Relaxed structures: W7Mo

Biaxial strain was applied to W7Mo in the (001) plane. Positive strain is tensile. Indices refer to the conventional cell of the ordered crystal (C2/m). On the cubic axes of the simpler crystal in which Mo and W aren't told apart, (001) is of the type {211}. The atoms and the rest of the lattice relaxed, so that the only stress is the imposed one.

W7Mo (C2/m), -2.4% biaxial strain in the (001) plane, relaxed in r2SCAN:
{"group": "C2/m", "cell": {"a": 5.351, "b": 8.742, "c": 5.586, "beta": 108.94}, "sites": [["Mo", "2a", 0, 0, 0], ["W", "2b", 0, 0.5, 0], ["W", "2c", 0, 0, 0.5], ["W", "2d", 0, 0.5, 0.5], ["W", "8j", 0.2493, 0.2498, 0.2499]]}

W7Mo (C2/m), -2.4% biaxial strain in the (001) plane, relaxed in PBEsol:
{"group": "C2/m", "cell": {"a": 5.325, "b": 8.705, "c": 5.555, "beta": 108.88}, "sites": [["Mo", "2a", 0, 0, 0], ["W", "2b", 0, 0.5, 0], ["W", "2c", 0, 0, 0.5], ["W", "2d", 0, 0.5, 0.5], ["W", "8j", 0.2493, 0.2498, 0.2498]]}

W7Mo (C2/m), -1.2% biaxial strain in the (001) plane, relaxed in r2SCAN:
{"group": "C2/m", "cell": {"a": 5.416, "b": 8.849, "c": 5.532, "beta": 109.2}, "sites": [["Mo", "2a", 0, 0, 0], ["W", "2b", 0, 0.5, 0], ["W", "2c", 0, 0, 0.5], ["W", "2d", 0, 0.5, 0.5], ["W", "8j", 0.2494, 0.2499, 0.25]]}

W7Mo (C2/m), -1.2% biaxial strain in the (001) plane, relaxed in PBEsol:
{"group": "C2/m", "cell": {"a": 5.39, "b": 8.812, "c": 5.502, "beta": 109.14}, "sites": [["Mo", "2a", 0, 0, 0], ["W", "2b", 0, 0.5, 0], ["W", "2c", 0, 0, 0.5], ["W", "2d", 0, 0.5, 0.5], ["W", "8j", 0.2495, 0.2499, 0.2499]]}

W7Mo (C2/m), +1.2% biaxial strain in the (001) plane, relaxed in r2SCAN:
{"group": "C2/m", "cell": {"a": 5.548, "b": 9.064, "c": 5.445, "beta": 109.79}, "sites": [["Mo", "2a", 0, 0, 0], ["W", "2b", 0, 0.5, 0], ["W", "2c", 0, 0, 0.5], ["W", "2d", 0, 0.5, 0.5], ["W", "8j", 0.2497, 0.25, 0.2501]]}

W7Mo (C2/m), +1.2% biaxial strain in the (001) plane, relaxed in PBEsol:
{"group": "C2/m", "cell": {"a": 5.521, "b": 9.026, "c": 5.417, "beta": 109.82}, "sites": [["Mo", "2a", 0, 0, 0], ["W", "2b", 0, 0.5, 0], ["W", "2c", 0, 0, 0.5], ["W", "2d", 0, 0.5, 0.5], ["W", "8j", 0.2497, 0.2501, 0.25]]}

W7Mo (C2/m), +2.4% biaxial strain in the (001) plane, relaxed in r2SCAN:
{"group": "C2/m", "cell": {"a": 5.614, "b": 9.172, "c": 5.408, "beta": 110.17}, "sites": [["Mo", "2a", 0, 0, 0], ["W", "2b", 0, 0.5, 0], ["W", "2c", 0, 0, 0.5], ["W", "2d", 0, 0.5, 0.5], ["W", "8j", 0.2498, 0.2501, 0.2501]]}

W7Mo (C2/m), +2.4% biaxial strain in the (001) plane, relaxed in PBEsol:
{"group": "C2/m", "cell": {"a": 5.586, "b": 9.133, "c": 5.38, "beta": 110.24}, "sites": [["Mo", "2a", 0, 0, 0], ["W", "2b", 0, 0.5, 0], ["W", "2c", 0, 0, 0.5], ["W", "2d", 0, 0.5, 0.5], ["W", "8j", 0.2499, 0.2501, 0.2501]]}

W7Mo (C2/m), +2.4% biaxial strain in the (001) plane, other dimensions held, relaxed in r2SCAN:
{"group": "C2/m", "cell": {"a": 5.614, "b": 9.172, "c": 5.5, "beta": 109.91}, "sites": [["Mo", "2a", 0, 0, 0], ["W", "2b", 0, 0.5, 0], ["W", "2c", 0, 0, 0.5], ["W", "2d", 0, 0.5, 0.5], ["W", "8j", 0.2498, 0.2501, 0.2502]]}

W7Mo (C2/m), +2.4% biaxial strain in the (001) plane, other dimensions held, relaxed in PBEsol:
{"group": "C2/m", "cell": {"a": 5.586, "b": 9.133, "c": 5.471, "beta": 109.87}, "sites": [["Mo", "2a", 0, 0, 0], ["W", "2b", 0, 0.5, 0], ["W", "2c", 0, 0, 0.5], ["W", "2d", 0, 0.5, 0.5], ["W", "8j", 0.2498, 0.2501, 0.2501]]}
